Hf3Zr3PtLi (R3)

Hf3Zr3PtLi was derived from Zr6PtPd (Pm-3) by making a 1 + 1 superlattice of Zr and Hf (111) planes, then replacing Pd by Li.

The DFT code relaxed the cell in r2SCAN, with the DFT code's soft PAW datasets, plane waves to 500 eV, Gaussian smearing of 0.1 eV. A copy was also relaxed with the hybrid HSE12s+SOC, PBEsol and the machine-learned potential PET-OMat-S.

Computing times, on virtual CPUs of a shared AMD EPYC server
Method | k-points | One run
r2SCAN | 7×7×7 | 2.2 min on 1 CPU
PBEsol | 7×7×7 | 79 s on 1 CPU
r2SCAN+rVV10 | 7×7×7 | 88 s on 1 CPU
HSE12s+SOC | 6×6×6 | 6.4 min on 16 CPUs
PET-OMat-S | n/a | 1.6 s on 1 CPU
One run is the wall time to compute the 8-atom cell from scratch, at fixed geometry with those k-points, plus any analysis of its bands, orbitals and charges, which differs between methods.

HSE12s+SOC tends to make a metal's bands too wide and its moments too large, so a GGA is often nearer to measurement. HSE12s is a refit of the screened hybrid HSE06, with more exact exchange of half the range. The density of states is a broadened average over interpolated bands, and can be 20% or more from the value at the Fermi level itself.

{"space_group": "R3 (No. 146, hexagonal axes)", "abc_angstrom": [7.686, 7.686, 9.578], "angles": [90, 90, 120], "sites": [["Hf", "9b", 0.2483, 0.2541, 0.2515], ["Zr", "9b", 0.414, 0.0764, 0.082], ["Li", "3a", 0, 0, 0], ["Pt", "3a", 0, 0, 0.4996]]}

At 0 K, r2SCAN finds almost no stiffness against one strain, though PBEsol finds no imaginary vibration at the zone centre.

Property | r2SCAN | HSE12s+SOC | PBEsol | PET-OMat-S
Formation energy (eV/atom) | −0.101 | n/a | −0.116 | −0.117
Volume per atom (Å³) | 20.42 | 20.53 | 19.74 | 20.49
Bulk modulus (GPa) | n/a | n/a | 111 | 95
Density of states at E_F (states/eV per atom) | 1.21 | 0.88 | 1.35 | n/a
Shear modulus (GPa) | n/a | n/a | 16 | 13
Debye temperature from elasticity (K) | n/a | n/a | 156 | 141
Highest phonon at Γ (cm⁻¹) | n/a | n/a | 400 | 379

It has no band gap in r2SCAN, and the states at the Fermi level are mainly Zr d and Hf d. It has none in HSE12s+SOC either.